Relaxed structures: InAlPAs

In InAlPAs, every In atom was replaced by Sc, Sb or Tl. Each began in the structure of InAlPAs, and the atoms and the lattice relaxed within its symmetry.

InAlPAs (I41md), unstable to distortion according to a learned potential, relaxed in r2SCAN (VASP):
{"group": "I4_1md", "cell": {"a": 5.298, "c": 11.356}, "sites": [["Al", "4a", 0, 0, 0.2414], ["As", "4a", 0, 0, 0.4663], ["In", "4a", 0, 0, 0.7791], ["P", "4a", 0, 0, 0.0132]]}

InAlPAs (I41md), unstable to distortion according to a learned potential, relaxed in PBEsol (VASP):
{"group": "I4_1md", "cell": {"a": 5.279, "c": 11.267}, "sites": [["Al", "4a", 0, 0, 0.2408], ["As", "4a", 0, 0, 0.4682], ["In", "4a", 0, 0, 0.7775], ["P", "4a", 0, 0, 0.0135]]}

InAlPAs (I41md), unstable to distortion according to a learned potential, relaxed in PBEsol+D3 (GPAW):
{"group": "I4_1md", "cell": {"a": 5.25, "c": 11.179}, "sites": [["Al", "4a", 0, 0, 0.2407], ["As", "4a", 0, 0, 0.4693], ["In", "4a", 0, 0, 0.7769], ["P", "4a", 0, 0, 0.0131]]}

InAlPAs (I41md), unstable to distortion according to a learned potential, relaxed in MS-PBEl (VASP):
{"group": "I4_1md", "cell": {"a": 5.304, "c": 11.389}, "sites": [["Al", "4a", 0, 0, 0.2406], ["As", "4a", 0, 0, 0.4656], ["In", "4a", 0, 0, 0.7792], ["P", "4a", 0, 0, 0.0146]]}

ScAlPAs (I41md), relaxed in PBEsol (VASP):
{"group": "I4_1md", "cell": {"a": 5.316, "c": 10.343}, "sites": [["Al", "4a", 0, 0, 0.2429], ["As", "4a", 0, 0, 0.4908], ["P", "4a", 0, 0, 0.0084], ["Sc", "4a", 0, 0, 0.7579]]}

SbAlPAs (I41md), unstable to distortion according to a learned potential, relaxed in PBEsol (VASP):
{"group": "I4_1md", "cell": {"a": 5.443, "c": 10.819}, "sites": [["Al", "4a", 0, 0, 0.2443], ["As", "4a", 0, 0, 0.488], ["P", "4a", 0, 0, 0.0098], ["Sb", "4a", 0, 0, 0.7579]]}

TlAlPAs (I41md), unstable to distortion according to a learned potential, relaxed in PBEsol (VASP):
{"group": "I4_1md", "cell": {"a": 5.403, "c": 11.162}, "sites": [["Al", "4a", 0, 0, 0.2423], ["As", "4a", 0, 0, 0.4713], ["P", "4a", 0, 0, 0.0218], ["Tl", "4a", 0, 0, 0.7645]]}

TlAlPAs (I41md), unstable to distortion according to a learned potential, relaxed in PBEsol+D3 (GPAW):
{"group": "I4_1md", "cell": {"a": 5.359, "c": 11.085}, "sites": [["Al", "4a", 0, 0, 0.2421], ["As", "4a", 0, 0, 0.4718], ["P", "4a", 0, 0, 0.0206], ["Tl", "4a", 0, 0, 0.7654]]}

TlAlPAs (I41md), unstable to distortion according to a learned potential, relaxed in MS-PBEl (VASP):
{"group": "I4_1md", "cell": {"a": 5.43, "c": 11.273}, "sites": [["Al", "4a", 0, 0, 0.2427], ["As", "4a", 0, 0, 0.4702], ["P", "4a", 0, 0, 0.0247], ["Tl", "4a", 0, 0, 0.7624]]}

TlAlPAs (I41md), held on the lattice of InAlPAs, relaxed in r2SCAN (VASP):
{"group": "I4_1md", "cell": {"a": 5.302, "c": 11.336}, "sites": [["Al", "4a", 0, 0, 0.2413], ["As", "4a", 0, 0, 0.4656], ["P", "4a", 0, 0, 0.0222], ["Tl", "4a", 0, 0, 0.7709]]}

TlAlPAs (I41md), held on the lattice of InAlPAs, relaxed in PBEsol (VASP):
{"group": "I4_1md", "cell": {"a": 5.28, "c": 11.265}, "sites": [["Al", "4a", 0, 0, 0.241], ["As", "4a", 0, 0, 0.4671], ["P", "4a", 0, 0, 0.0209], ["Tl", "4a", 0, 0, 0.771]]}
